Relaxed structures: CuGaSSe

Biaxial strain was applied to CuGaSSe in the (100) plane. Positive strain is tensile. Indices refer to the conventional cell of the ordered crystal (Cc). On the tetragonal axes of the simpler crystal in which Cu and Ga aren't told apart, (100) is of the type {112}. The atoms and the rest of the lattice relaxed, so that the only stress is the imposed one.

CuGaSSe (Cc), relaxed in PBE (GPAW):
{"group": "Cc", "cell": {"a": 7.835, "b": 7.837, "c": 6.722, "beta": 125.29}, "sites": [["Cu", "4a", 0.1138, 0.1404, 0.9995], ["Ga", "4a", 0.1334, 0.38, 0.5003], ["S", "4a", 0.254, 0.375, 0.2504], ["Se", "4a", 0.2488, 0.12, 0.7498]]}

CuGaSSe (Cc), relaxed in AM05+U (VASP):
{"group": "Cc", "cell": {"a": 7.715, "b": 7.716, "c": 6.588, "beta": 125.4}, "sites": [["Cu", "4a", 0.1139, 0.1397, 0.9995], ["Ga", "4a", 0.1337, 0.3808, 0.5003], ["S", "4a", 0.2526, 0.3761, 0.2504], ["Se", "4a", 0.2499, 0.1213, 0.7498]]}

CuGaSSe (Cc), relaxed in RPBE (SIESTA):
{"group": "Cc", "cell": {"a": 7.997, "b": 8.001, "c": 6.845, "beta": 125.37}, "sites": [["Cu", "4a", 0.1109, 0.1446, 0.9992], ["Ga", "4a", 0.1348, 0.3805, 0.5005], ["S", "4a", 0.2525, 0.3775, 0.2508], ["Se", "4a", 0.2518, 0.1221, 0.7495]]}

CuGaSSe (Cc), -2.4% biaxial strain in the (100) plane, relaxed in PBE (GPAW):
{"group": "Cc", "cell": {"a": 7.863, "b": 7.649, "c": 6.561, "beta": 124.2}, "sites": [["Cu", "4a", 0.1071, 0.1392, 0.9954], ["Ga", "4a", 0.132, 0.3787, 0.499], ["S", "4a", 0.2569, 0.3738, 0.2508], ["Se", "4a", 0.254, 0.1186, 0.7548]]}

CuGaSSe (Cc), -2.4% biaxial strain in the (100) plane, relaxed in AM05+U (VASP):
{"group": "Cc", "cell": {"a": 7.736, "b": 7.531, "c": 6.43, "beta": 124.34}, "sites": [["Cu", "4a", 0.1073, 0.1384, 0.9956], ["Ga", "4a", 0.1323, 0.3795, 0.499], ["S", "4a", 0.2553, 0.3746, 0.2503], ["Se", "4a", 0.255, 0.1196, 0.7551]]}

CuGaSSe (Cc), -2.4% biaxial strain in the (100) plane, relaxed in RPBE (SIESTA):
{"group": "Cc", "cell": {"a": 8.015, "b": 7.809, "c": 6.68, "beta": 124.29}, "sites": [["Cu", "4a", 0.1049, 0.1423, 0.9956], ["Ga", "4a", 0.1335, 0.38, 0.4991], ["S", "4a", 0.2549, 0.3759, 0.2508], ["Se", "4a", 0.2566, 0.121, 0.7545]]}

CuGaSSe (Cc), -1.2% biaxial strain in the (100) plane, relaxed in PBE (GPAW):
{"group": "Cc", "cell": {"a": 7.847, "b": 7.743, "c": 6.642, "beta": 124.75}, "sites": [["Cu", "4a", 0.1106, 0.1399, 0.9975], ["Ga", "4a", 0.1326, 0.3794, 0.4996], ["S", "4a", 0.2555, 0.3744, 0.2507], ["Se", "4a", 0.2512, 0.1194, 0.7521]]}

CuGaSSe (Cc), -1.2% biaxial strain in the (100) plane, relaxed in AM05+U (VASP):
{"group": "Cc", "cell": {"a": 7.724, "b": 7.623, "c": 6.509, "beta": 124.87}, "sites": [["Cu", "4a", 0.1108, 0.1391, 0.9977], ["Ga", "4a", 0.133, 0.3802, 0.4996], ["S", "4a", 0.254, 0.3754, 0.2504], ["Se", "4a", 0.2523, 0.1205, 0.7523]]}

CuGaSSe (Cc), -1.2% biaxial strain in the (100) plane, relaxed in RPBE (SIESTA):
{"group": "Cc", "cell": {"a": 8.005, "b": 7.905, "c": 6.762, "beta": 124.82}, "sites": [["Cu", "4a", 0.1081, 0.1436, 0.9974], ["Ga", "4a", 0.1341, 0.3802, 0.4998], ["S", "4a", 0.2537, 0.3768, 0.2509], ["Se", "4a", 0.2541, 0.1215, 0.7519]]}

CuGaSSe (Cc), +1.2% biaxial strain in the (100) plane, relaxed in PBE (GPAW):
{"group": "Cc", "cell": {"a": 7.826, "b": 7.932, "c": 6.725, "beta": 124.88}, "sites": [["Cu", "4a", 0.1345, 0.391, 0.501], ["Ga", "4a", 0.1168, 0.1305, 0.0011], ["S", "4a", 0.2475, 0.3746, 0.2501], ["Se", "4a", 0.2512, 0.1293, 0.7478]]}

CuGaSSe (Cc), +1.2% biaxial strain in the (100) plane, relaxed in AM05+U (VASP):
{"group": "Cc", "cell": {"a": 7.709, "b": 7.808, "c": 6.601, "beta": 125.12}, "sites": [["Cu", "4a", 0.1345, 0.3903, 0.5012], ["Ga", "4a", 0.1166, 0.1313, 0.0009], ["S", "4a", 0.249, 0.3731, 0.2503], ["Se", "4a", 0.2499, 0.1278, 0.7476]]}

CuGaSSe (Cc), +1.2% biaxial strain in the (100) plane, relaxed in RPBE (SIESTA):
{"group": "Cc", "cell": {"a": 7.99, "b": 8.097, "c": 6.857, "beta": 125.02}, "sites": [["Cu", "4a", 0.1367, 0.3958, 0.5002], ["Ga", "4a", 0.116, 0.1312, 0.0014], ["S", "4a", 0.2495, 0.3719, 0.251], ["Se", "4a", 0.2478, 0.1272, 0.7474]]}

CuGaSSe (Cc), +2.4% biaxial strain in the (100) plane, relaxed in PBE (GPAW):
{"group": "Cc", "cell": {"a": 7.821, "b": 8.026, "c": 6.691, "beta": 124.02}, "sites": [["Cu", "4a", 0.1334, 0.3917, 0.502], ["Ga", "4a", 0.1167, 0.1309, 0.0021], ["S", "4a", 0.2486, 0.3742, 0.2498], ["Se", "4a", 0.2513, 0.1287, 0.7461]]}

CuGaSSe (Cc), +2.4% biaxial strain in the (100) plane, relaxed in AM05+U (VASP):
{"group": "Cc", "cell": {"a": 7.705, "b": 7.901, "c": 6.569, "beta": 124.28}, "sites": [["Cu", "4a", 0.1335, 0.391, 0.5025], ["Ga", "4a", 0.1165, 0.1317, 0.0017], ["S", "4a", 0.2502, 0.3724, 0.2503], ["Se", "4a", 0.2499, 0.1269, 0.7456]]}

CuGaSSe (Cc), +2.4% biaxial strain in the (100) plane, relaxed in RPBE (SIESTA):
{"group": "Cc", "cell": {"a": 7.987, "b": 8.193, "c": 6.823, "beta": 124.18}, "sites": [["Cu", "4a", 0.1351, 0.3972, 0.5007], ["Ga", "4a", 0.1163, 0.1315, 0.0025], ["S", "4a", 0.2508, 0.3713, 0.2512], ["Se", "4a", 0.2478, 0.1268, 0.7456]]}

CuGaSSe (Cc), +2.4% biaxial strain in the (100) plane, other dimensions held, relaxed in PBE (GPAW):
{"group": "Cc", "cell": {"a": 7.898, "b": 8.026, "c": 6.78, "beta": 124.7}, "sites": [["Cu", "4a", 0.1345, 0.3912, 0.5008], ["Ga", "4a", 0.1168, 0.1306, 0.0014], ["S", "4a", 0.2481, 0.3743, 0.2501], ["Se", "4a", 0.2507, 0.1285, 0.7477]]}

CuGaSSe (Cc), +2.4% biaxial strain in the (100) plane, other dimensions held, relaxed in AM05+U (VASP):
{"group": "Cc", "cell": {"a": 7.777, "b": 7.901, "c": 6.652, "beta": 124.92}, "sites": [["Cu", "4a", 0.1345, 0.3903, 0.5013], ["Ga", "4a", 0.1165, 0.1314, 0.001], ["S", "4a", 0.2499, 0.3724, 0.2503], ["Se", "4a", 0.2492, 0.1267, 0.7474]]}

CuGaSSe (Cc), +2.4% biaxial strain in the (100) plane, other dimensions held, relaxed in RPBE (SIESTA):
{"group": "Cc", "cell": {"a": 8.062, "b": 8.193, "c": 6.905, "beta": 124.81}, "sites": [["Cu", "4a", 0.1363, 0.3964, 0.5], ["Ga", "4a", 0.1162, 0.1314, 0.0018], ["S", "4a", 0.2503, 0.3715, 0.2512], ["Se", "4a", 0.2472, 0.1264, 0.747]]}
